Ge3SSe2Te3 (P3m1)

This crystal was modelled from Pt3SSe2Te3 (P3m1; itself made from PtSe2 by substitution) by replacing Pt by Ge.

r2SCAN+rVV10: meta-GGA DFT (VASP), gave the structure
HSE06: hybrid DFT (VASP), at the r2SCAN+rVV10 geometry
rev-vdW-DF2: plane-wave DFT (VASP), relaxed for itself
HSEsol: hybrid DFT (VASP), at the r2SCAN+rVV10 geometry

Computing times, on virtual CPUs of a shared Intel Xeon server
Method | k-points | One run
r2SCAN+rVV10 (VASP) | 9×9×2 | 4.2 min on 2 CPUs
rev-vdW-DF2 (VASP) | 9×9×2 | 2 min on 8 CPUs
LAK (VASP) | 9×9×2 | 28 min on 1 CPU
HSEsol (VASP) | 8×8×2 | 24 min on 16 CPUs
HSE06 (VASP) | 8×8×2 | 19 min on 16 CPUs
One run is the wall time to compute the 9-atom cell from scratch, at fixed geometry with those k-points, plus any analysis of its bands, orbitals and charges, which differs between methods. HSEsol (VASP) takes its exact exchange from every second k-point along each axis. HSE06 (VASP) takes its exact exchange from every second k-point along each axis.

The cell's proportions changed by 43% as it relaxed. The formation energy's elemental references include the S8 molecule. HSE06 tends to make a metal's bands too wide and its moments too large, so a GGA is often nearer to measurement. HSEsol tends to make a metal's bands too wide and its moments too large, so a GGA is often nearer to measurement. HSEsol is HSE06's screened hybrid on PBEsol in place of PBE. The density of states is a broadened average over interpolated bands, and can be 20% or more from the value at the Fermi level itself.

The crystal is trigonal (P3m1). Its primitive cell in extended XYZ format, in Å:
9
Lattice="3.6561 0 0 -1.8281 3.1663 0 0 0 19.489" pbc="T T T"
S 0 0 11.325
Se 1.828 1.055 8.376
Se 0 0 17.779
Te 0 0 5.066
Te 1.828 1.055 1.594
Te 1.828 1.055 14.502
Ge 0 2.111 19.244
Ge 0 2.111 6.922
Ge 0 2.111 12.636

Property | r2SCAN+rVV10 | HSE06 | rev-vdW-DF2 | HSEsol
Formation energy (eV/atom) | −0.020 | n/a | −0.048 | n/a
Volume per atom (Å³) | 25.07 | n/a | 24.55 | n/a
Density of states at E_F (states/eV per atom) | 0.56 | 0.45 | 0.70 | 0.46

It has no band gap in r2SCAN+rVV10. It has none in HSEsol or HSE06 either.